Relaxed structures: CsNaCdO2

In CsNaCdO2, every Na atom was replaced by Li, K or Ag. Each began in the structure of CsNaCdO2, and the atoms and the lattice relaxed within its symmetry.

CsNaCdO2 (C2/m), relaxed in r2SCAN+rVV10:
{"group": "C2/m", "cell": {"a": 12.376, "b": 3.81, "c": 9.129, "beta": 120.88}, "sites": [["Cd", "4i", 0.0477, 0, 0.6861], ["Cs", "4i", 0.1697, 0, 0.1273], ["Na", "4i", 0.1534, 0.5, 0.4298], ["O", "4i", 0.051, 0.5, 0.8135], ["O", "4i", 0.1551, 0, 0.5573]]}

CsNaCdO2 (C2/m), relaxed in CAM-B3LYP:
{"group": "C2/m", "cell": {"a": 12.473, "b": 3.836, "c": 9.308, "beta": 120.99}, "sites": [["Cd", "4i", 0.0455, 0, 0.6824], ["Cs", "4i", 0.1708, 0, 0.127], ["Na", "4i", 0.1555, 0.5, 0.4357], ["O", "4i", 0.0497, 0.5, 0.8041], ["O", "4i", 0.1545, 0, 0.558]]}

CsLiCdO2 (C2/m), relaxed in HSE06:
{"group": "C2/m", "cell": {"a": 11.542, "b": 3.63, "c": 9.11, "beta": 115.68}, "sites": [["Cd", "4i", 0.0376, 0, 0.6749], ["Cs", "4i", 0.1667, 0, 0.1408], ["Li", "4i", 0.1689, 0.5, 0.458], ["O", "4i", 0.0098, 0.5, 0.7851], ["O", "4i", 0.1632, 0, 0.5498]]}

CsLiCdO2 (C2/m), relaxed in PBEsol:
{"group": "C2/m", "cell": {"a": 11.509, "b": 3.603, "c": 8.936, "beta": 116.21}, "sites": [["Cd", "4i", 0.04, 0, 0.6781], ["Cs", "4i", 0.1662, 0, 0.1379], ["Li", "4i", 0.166, 0.5, 0.4542], ["O", "4i", 0.0087, 0.5, 0.79], ["O", "4i", 0.1648, 0, 0.5519]]}

CsLiCdO2 (C2/m), relaxed in r2SCAN:
{"group": "C2/m", "cell": {"a": 11.556, "b": 3.631, "c": 9.031, "beta": 115.98}, "sites": [["Cd", "4i", 0.0387, 0, 0.6763], ["Cs", "4i", 0.1673, 0, 0.1373], ["Li", "4i", 0.1677, 0.5, 0.4558], ["O", "4i", 0.0104, 0.5, 0.7883], ["O", "4i", 0.1638, 0, 0.5497]]}

CsLiCdO2 (C2/m), relaxed in r2SCAN+rVV10:
{"group": "C2/m", "cell": {"a": 11.503, "b": 3.609, "c": 8.932, "beta": 116.26}, "sites": [["Cd", "4i", 0.0396, 0, 0.6781], ["Cs", "4i", 0.1675, 0, 0.1349], ["Li", "4i", 0.1673, 0.5, 0.4545], ["O", "4i", 0.0116, 0.5, 0.7924], ["O", "4i", 0.1641, 0, 0.5499]]}

CsKCdO2 (C2/m), relaxed in HSE06:
{"group": "C2/m", "cell": {"a": 14.656, "b": 3.88, "c": 10.051, "beta": 128.86}, "sites": [["Cd", "4i", 0.059, 0, 0.6805], ["Cs", "4i", 0.1863, 0, 0.1135], ["K", "4i", 0.1378, 0.5, 0.3921], ["O", "4i", 0.0912, 0.5, 0.8204], ["O", "4i", 0.139, 0, 0.555]]}

CsKCdO2 (C2/m), relaxed in PBEsol:
{"group": "C2/m", "cell": {"a": 14.538, "b": 3.838, "c": 9.918, "beta": 129.17}, "sites": [["Cd", "4i", 0.0599, 0, 0.6819], ["Cs", "4i", 0.1865, 0, 0.1144], ["K", "4i", 0.1368, 0.5, 0.3875], ["O", "4i", 0.0936, 0.5, 0.8261], ["O", "4i", 0.1411, 0, 0.5558]]}

CsKCdO2 (C2/m), relaxed in r2SCAN:
{"group": "C2/m", "cell": {"a": 14.521, "b": 3.866, "c": 9.942, "beta": 128.4}, "sites": [["Cd", "4i", 0.0577, 0, 0.6809], ["Cs", "4i", 0.1867, 0, 0.1164], ["K", "4i", 0.1394, 0.5, 0.389], ["O", "4i", 0.0901, 0.5, 0.823], ["O", "4i", 0.1405, 0, 0.5554]]}

CsKCdO2 (C2/m), relaxed in r2SCAN+rVV10:
{"group": "C2/m", "cell": {"a": 14.319, "b": 3.838, "c": 9.827, "beta": 128.28}, "sites": [["Cd", "4i", 0.0586, 0, 0.6827], ["Cs", "4i", 0.1841, 0, 0.117], ["K", "4i", 0.14, 0.5, 0.3861], ["O", "4i", 0.0913, 0.5, 0.8269], ["O", "4i", 0.1414, 0, 0.555]]}

CsAgCdO2 (C2/m), unstable to distortion according to a learned potential, relaxed in HSE06:
{"group": "C2/m", "cell": {"a": 13.917, "b": 3.808, "c": 9.504, "beta": 123.15}, "sites": [["Ag", "4i", 0.1565, 0.5, 0.3164], ["Cd", "4i", 0.1311, 0.5, 0.6206], ["Cs", "4i", 0.1042, 0, 0.9213], ["O", "4i", 0.0217, 0.5, 0.3482], ["O", "4i", 0.2236, 0, 0.7473]]}

CsAgCdO2 (C2/m), unstable to distortion according to a learned potential, relaxed in PBEsol:
{"group": "C2/m", "cell": {"a": 13.73, "b": 3.745, "c": 9.373, "beta": 123.3}, "sites": [["Ag", "4i", 0.1591, 0.5, 0.3202], ["Cd", "4i", 0.1337, 0.5, 0.6222], ["Cs", "4i", 0.1044, 0, 0.9261], ["O", "4i", 0.0215, 0.5, 0.3475], ["O", "4i", 0.2269, 0, 0.7569]]}

CsAgCdO2 (C2/m), unstable to distortion according to a learned potential, relaxed in r2SCAN:
{"group": "C2/m", "cell": {"a": 13.872, "b": 3.768, "c": 9.478, "beta": 123.35}, "sites": [["Ag", "4i", 0.1588, 0.5, 0.3212], ["Cd", "4i", 0.1321, 0.5, 0.6219], ["Cs", "4i", 0.1049, 0, 0.9273], ["O", "4i", 0.0214, 0.5, 0.3486], ["O", "4i", 0.226, 0, 0.7531]]}

CsAgCdO2 (C2/m), unstable to distortion according to a learned potential, relaxed in r2SCAN+rVV10:
{"group": "C2/m", "cell": {"a": 13.825, "b": 3.717, "c": 9.404, "beta": 123.42}, "sites": [["Ag", "4i", 0.1595, 0.5, 0.322], ["Cd", "4i", 0.1319, 0.5, 0.6229], ["Cs", "4i", 0.1055, 0, 0.9306], ["O", "4i", 0.0215, 0.5, 0.348], ["O", "4i", 0.2273, 0, 0.757]]}

CsAgCdO2 (C2/m), unstable to distortion according to a learned potential, relaxed in CAM-B3LYP:
{"group": "C2/m", "cell": {"a": 13.968, "b": 3.819, "c": 9.533, "beta": 123.04}, "sites": [["Ag", "4i", 0.1551, 0.5, 0.3144], ["Cd", "4i", 0.1299, 0.5, 0.6206], ["Cs", "4i", 0.1049, 0, 0.9216], ["O", "4i", 0.022, 0.5, 0.349], ["O", "4i", 0.2226, 0, 0.7438]]}

CsAgCdO2 (C2/m), held on the lattice of CsNaCdO2, relaxed in HSE06:
{"group": "C2/m", "cell": {"a": 12.563, "b": 3.845, "c": 9.306, "beta": 121.68}, "sites": [["Ag", "4i", 0.1567, 0.5, 0.4061], ["Cd", "4i", 0.0397, 0, 0.685], ["Cs", "4i", 0.1778, 0, 0.1264], ["O", "4i", 0.0551, 0.5, 0.8133], ["O", "4i", 0.1515, 0, 0.5692]]}

CsAgCdO2 (C2/m), held on the lattice of CsNaCdO2, relaxed in PBEsol:
{"group": "C2/m", "cell": {"a": 12.548, "b": 3.817, "c": 9.211, "beta": 122.38}, "sites": [["Ag", "4i", 0.1633, 0.5, 0.3865], ["Cd", "4i", 0.0281, 0, 0.6782], ["Cs", "4i", 0.1844, 0, 0.1188], ["O", "4i", 0.044, 0.5, 0.8095], ["O", "4i", 0.1535, 0, 0.5821]]}

CsAgCdO2 (C2/m), held on the lattice of CsNaCdO2, relaxed in r2SCAN:
{"group": "C2/m", "cell": {"a": 12.472, "b": 3.836, "c": 9.223, "beta": 121.03}, "sites": [["Ag", "4i", 0.1567, 0.5, 0.415], ["Cd", "4i", 0.0386, 0, 0.6881], ["Cs", "4i", 0.1759, 0, 0.1276], ["O", "4i", 0.0532, 0.5, 0.8183], ["O", "4i", 0.1518, 0, 0.5719]]}

CsAgCdO2 (C2/m), held on the lattice of CsNaCdO2, relaxed in r2SCAN+rVV10:
{"group": "C2/m", "cell": {"a": 12.376, "b": 3.81, "c": 9.13, "beta": 120.88}, "sites": [["Ag", "4i", 0.1552, 0.5, 0.4193], ["Cd", "4i", 0.0401, 0, 0.6916], ["Cs", "4i", 0.1744, 0, 0.129], ["O", "4i", 0.0542, 0.5, 0.8235], ["O", "4i", 0.1523, 0, 0.5729]]}
